Relaxed structures: Sn3PbSe2Te2

In Sn3PbSe2Te2, every Sn atom was replaced by Mg, Ge or Cd. Each began in the structure of Sn3PbSe2Te2, and the atoms and the lattice relaxed within its symmetry.

Sn3PbSe2Te2 (Fmm2), relaxed in HISS:
{"group": "Fmm2", "cell": {"a": 8.694, "b": 12.483, "c": 9.174}, "sites": [["Pb", "4a", 0, 0, 0.7711], ["Se", "8c", 0, 0.2469, 0.298], ["Sn", "4a", 0, 0, 0.2663], ["Sn", "8b", 0.25, 0.25, 0.4945], ["Te", "8d", 0.2466, 0, 0.0353]]}

Mg3PbSe2Te2 (Fmm2), relaxed in PBEsol:
{"group": "Fmm2", "cell": {"a": 8.737, "b": 9.813, "c": 11.855}, "sites": [["Mg", "4a", 0, 0, 0.2731], ["Mg", "8b", 0.25, 0.25, 0.0471], ["Pb", "4a", 0, 0, 0.7615], ["Se", "8c", 0, 0.2214, 0.1603], ["Te", "8d", 0.2382, 0, 0.4288]]}

Mg3PbSe2Te2 (Fmm2), relaxed in HISS:
{"group": "Fmm2", "cell": {"a": 8.741, "b": 9.716, "c": 12.132}, "sites": [["Mg", "4a", 0, 0, 0.2739], ["Mg", "8b", 0.25, 0.25, 0.0479], ["Pb", "4a", 0, 0, 0.7649], ["Se", "8c", 0, 0.2198, 0.1589], ["Te", "8d", 0.2376, 0, 0.4274]]}

PbGe3Se2Te2 (Fmm2), relaxed in PBEsol:
{"group": "Fmm2", "cell": {"a": 8.28, "b": 11.729, "c": 8.828}, "sites": [["Ge", "4a", 0, 0, 0.2637], ["Ge", "8b", 0.25, 0.25, 0.4898], ["Pb", "4a", 0, 0, 0.7737], ["Se", "8c", 0, 0.2396, 0.3008], ["Te", "8d", 0.2442, 0, 0.0372]]}

PbGe3Se2Te2 (Fmm2), relaxed in HISS:
{"group": "Fmm2", "cell": {"a": 8.127, "b": 11.901, "c": 9.361}, "sites": [["Ge", "4a", 0, 0, 0.2445], ["Ge", "8b", 0.25, 0.25, 0.4858], ["Pb", "4a", 0, 0, 0.7722], ["Se", "8c", 0, 0.2414, 0.3102], ["Te", "8d", 0.2439, 0, 0.0421]]}

Cd3PbSe2Te2 (Fmm2), relaxed in PBEsol:
{"group": "Fmm2", "cell": {"a": 8.845, "b": 9.696, "c": 12.396}, "sites": [["Cd", "4a", 0, 0, 0.2796], ["Cd", "8b", 0.25, 0.25, 0.0451], ["Pb", "4a", 0, 0, 0.7637], ["Se", "8c", 0, 0.224, 0.1612], ["Te", "8d", 0.2426, 0, 0.4256]]}

Cd3PbSe2Te2 (Fmm2), relaxed in HISS:
{"group": "Fmm2", "cell": {"a": 8.883, "b": 9.74, "c": 12.496}, "sites": [["Cd", "4a", 0, 0, 0.279], ["Cd", "8b", 0.25, 0.25, 0.0455], ["Pb", "4a", 0, 0, 0.765], ["Se", "8c", 0, 0.2238, 0.161], ["Te", "8d", 0.2426, 0, 0.425]]}

PbGe3Se2Te2 (Fmm2), held on the lattice of Sn3PbSe2Te2, relaxed in r2SCAN:
{"group": "Fmm2", "cell": {"a": 8.766, "b": 12.482, "c": 9.178}, "sites": [["Ge", "4a", 0, 0, 0.2454], ["Ge", "8b", 0.25, 0.25, 0.4825], ["Pb", "4a", 0, 0, 0.7703], ["Se", "8c", 0, 0.2424, 0.3124], ["Te", "8d", 0.2371, 0, 0.0436]]}

PbGe3Se2Te2 (Fmm2), held on the lattice of Sn3PbSe2Te2, relaxed in PBEsol:
{"group": "Fmm2", "cell": {"a": 8.708, "b": 12.307, "c": 8.894}, "sites": [["Ge", "4a", 0, 0, 0.256], ["Ge", "8b", 0.25, 0.25, 0.4856], ["Pb", "4a", 0, 0, 0.7709], ["Se", "8c", 0, 0.24, 0.3073], ["Te", "8d", 0.2389, 0, 0.0401]]}

PbGe3Se2Te2 (Fmm2), held on the lattice of Sn3PbSe2Te2, relaxed in HISS:
{"group": "Fmm2", "cell": {"a": 8.694, "b": 12.483, "c": 9.173}, "sites": [["Ge", "4a", 0, 0, 0.2438], ["Ge", "8b", 0.25, 0.25, 0.4827], ["Pb", "4a", 0, 0, 0.7702], ["Se", "8c", 0, 0.2432, 0.3131], ["Te", "8d", 0.2371, 0, 0.0436]]}
